Relaxed structures: BaSrZr2O6

The Sr and Ba atoms of BaSrZr2O6 were arranged in different patterns on the sites that they share. All patterns used one cell of 20 atoms with 4 of these sites, and the atoms and the lattice relaxed.

BaSrZr2O6 (P4/mmm), relaxed in PBEsol (VASP):
{"group": "P4/mmm", "cell": {"a": 5.887, "c": 4.161}, "sites": [["Ba", "1d", 0.5, 0.5, 0.5], ["O", "2e", 0, 0.5, 0.5], ["O", "4j", 0.247, 0.247, 0], ["Sr", "1b", 0, 0, 0.5], ["Zr", "2f", 0, 0.5, 0]]}
